Relaxed structures: ZrAuIn

The crystal structure of ZrAuIn was changed from F-43m to P63/mmc, P63mc or Cmcm. The composition was held, and the atoms and the lattice relaxed within each structure's symmetry.

ZrAuIn (Cmcm), relaxed in PBEsol (Quantum ESPRESSO):
{"group": "Cmcm", "cell": {"a": 4.481, "b": 12.199, "c": 4.355}, "sites": [["Au", "4c", 0, 0.2567, 0.25], ["In", "4c", 0, 0.4113, 0.75], ["Zr", "4c", 0, 0.096, 0.75]]}
